Crystal record: MnCu2Ag2ZnAl2 (P4mm)

This crystal was built from MnCu4ZnAl2 (P4/mmm) by making a 1 + 1 superlattice of Cu and Ag (001) planes.

Method
PBEsol: plane-wave DFT (VASP), gave the structure
PET-OMat-S: machine-learned potential, relaxed for itself
r2SCAN: meta-GGA DFT (GPAW), at the PBEsol geometry

Computing times, on virtual CPUs of a shared Intel Xeon server
Method | k-points | One run
PBEsol (VASP) | 9×9×6 | not given
r2SCAN (GPAW) | 9×9×6 | 4.5 min on 8 CPUs
MS0 (VASP) | 9×9×6 | not given
PET-OMat-S | n/a | under 1 s on 1 CPU
PBEsol+DMFT (w2dynamics) | 8×8×6 | not given
One run is the wall time to compute the 8-atom cell from scratch, at fixed geometry with those k-points, plus any analysis of its bands, orbitals and charges, which differs between methods. DMFT's k-points and times are for primitive cells, which can have fewer atoms, and one run covers its bands and all the iterations of its loop.

The formation energy's elemental references include antiferromagnetic fcc Mn. The density of states is a broadened average over interpolated bands, and can be 20% or more from the value at the Fermi level itself. Bulk MnCu2Ag2ZnAl2 (1 + 1 superlattice) was computed with parallel spins. At its relaxed geometry under PBEsol, one antiparallel start ends about 85 meV per magnetic atom higher, and no other order was tried. The k-mesh alone can make changes of about 3% in the density of states, so its trend here is hardly resolved.

Properties
Property | PBEsol | PET-OMat-S | r2SCAN
Formation energy (eV/atom) | −0.069 | −0.084 | n/a
Spin moment per atom (μB) | 0.44 | n/a | 0.49
Volume per atom (Å³) | 14.03 | 14.66 | n/a
Bulk modulus (GPa) | n/a | 106 | n/a
Density of states within 0.4 eV of E_F (states/eV per atom) | 0.37 | n/a | 0.30

It has no band gap in PBEsol. Dynamical mean-field theory (PBEsol+DMFT in w2dynamics; U = 6 eV and J = 0.76 eV on Mn d) describes the paramagnet at 600 K. Such results depend on U and J. The paramagnet is a bad metal, in which d electrons of Mn scatter too strongly to form quasiparticles, so it has no mass enhancement. It has unscreened d moments of up to 3.4 μB.

Stability
At 0 K, PET-OMat-S finds no imaginary vibration in a supercell of 64 atoms.

Structure
The crystal is tetragonal (P4mm). Its primitive cell in fractional coordinates:
a, b, c = 4.052, 4.052, 6.838 Å; α, β, γ = 90°, 90°, 90°
Al 0 0 0.5262
Al 0.5 0.5 0.9753
Mn 0 0 0.9723
Ag 0 0.5 0.2532
Ag 0.5 0 0.2532
Cu 0 0.5 0.747
Cu 0.5 0 0.747
Zn 0.5 0.5 0.5259